Relaxed structures: Al3GaBi4

In Al3GaBi4, every Bi atom was replaced by As or Sb. Each began in the structure of Al3GaBi4, and the atoms and the lattice relaxed within its symmetry.

Al3GaSb4 (P-43m), held on the lattice of Al3GaBi4, relaxed in PBEsol (Quantum ESPRESSO):
{"group": "P-43m", "cell": {"a": 6.351}, "sites": [["Al", "3c", 0, 0.5, 0.5], ["Ga", "1a", 0, 0, 0], ["Sb", "4e", 0.2497, 0.2497, 0.7503]]}
